AgAu3Sn4Sb4 (P-43m)

This crystal was built from AgSnSb (F-43m) by replacing 75% of the Ag by Au in an ordered pattern.

How was it computed?
Structure relaxed by PBEsol in a DFT program. Relaxed separately: the hybrid HSE06, the machine-learned potential MACE-MPA-0 and r2SCAN.

Computing times, on virtual CPUs of a shared AMD EPYC server
Method | k-points | One run
PBEsol | 4×4×4 | 33 s on 1 CPU
r2SCAN | 4×4×4 | 37 s on 1 CPU
HSE06 | 4×4×4 | 77 s on 6 CPUs
HISS | 4×4×4 | 75 s on 6 CPUs
MACE-MPA-0 | n/a | under 1 s on 1 CPU
One run is the wall time to compute the 12-atom cell from scratch, at fixed geometry with those k-points, plus any analysis of its bands, orbitals and charges, which differs between methods.

Where are the atoms?
Cubic, P-43m (No. 215), with a = 6.734 Å
Au 3d (0, 0, 1/2)
Ag 1b (1/2, 1/2, 1/2)
Sn 4e (0.249, 0.249, 0.249)
Sb 4e (0.249, 0.249, 0.751)

What does the calculation predict?
Property | PBEsol | HSE06 | MACE-MPA-0 | r2SCAN
Formation energy (eV/atom) | −0.028 | 0.047 | −0.035 | 0.076
Volume per atom (Å³) | 25.45 | 26.18 | 27.05 | 26.22
Bulk modulus (GPa) | 74 | 67 | 61 | n/a
Shear modulus (GPa) | 8 | 6 | 4 | n/a
Debye temperature from elasticity (K) | 108 | 97 | 73 | n/a

It has no band gap in PBEsol. It has none in HSE06 or HISS either.

What is known of its stability?
At 0 K, PBEsol finds no imaginary vibration at the zone centre, though r2SCAN finds almost no stiffness against one strain.